Relaxed structures: AsSbSeTe2

In AsSbSeTe2, every Sb atom was replaced by P, Sc or In. Each began in the structure of AsSbSeTe2, and the atoms and the lattice relaxed within its symmetry.

AsSbSeTe2 (R3m), relaxed in LDA (CP2K):
{"group": "R3m", "cell": {"a": 4.056, "c": 28.824}, "sites": [["As", "3a", 0, 0, 0.393], ["Sb", "3a", 0, 0, 0.6089], ["Se", "3a", 0, 0, 0.0044], ["Te", "3a", 0, 0, 0.2133], ["Te", "3a", 0, 0, 0.7804]]}

AsPSeTe2 (R3m), relaxed in r2SCAN+rVV10 (VASP):
{"group": "R3m", "cell": {"a": 3.886, "c": 29.28}, "sites": [["As", "3a", 0, 0, 0.6114], ["P", "3a", 0, 0, 0.3895], ["Se", "3a", 0, 0, 0.0024], ["Te", "3a", 0, 0, 0.2215], ["Te", "3a", 0, 0, 0.7752]]}

AsPSeTe2 (R3m), relaxed in LDA (CP2K):
{"group": "R3m", "cell": {"a": 3.858, "c": 28.368}, "sites": [["As", "3a", 0, 0, 0.611], ["P", "3a", 0, 0, 0.3896], ["Se", "3a", 0, 0, 0.0028], ["Te", "3a", 0, 0, 0.2192], ["Te", "3a", 0, 0, 0.7774]]}

AsScSeTe2 (R3m), relaxed in r2SCAN+rVV10 (VASP):
{"group": "R3m", "cell": {"a": 3.997, "c": 28.786}, "sites": [["As", "3a", 0, 0, 0.3964], ["Sc", "3a", 0, 0, 0.6086], ["Se", "3a", 0, 0, 0.9954], ["Te", "3a", 0, 0, 0.2164], ["Te", "3a", 0, 0, 0.7832]]}

AsScSeTe2 (R3m), relaxed in LDA (CP2K):
{"group": "R3m", "cell": {"a": 3.932, "c": 28.275}, "sites": [["As", "3a", 0, 0, 0.3955], ["Sc", "3a", 0, 0, 0.6087], ["Se", "3a", 0, 0, 0.9958], ["Te", "3a", 0, 0, 0.2161], ["Te", "3a", 0, 0, 0.784]]}
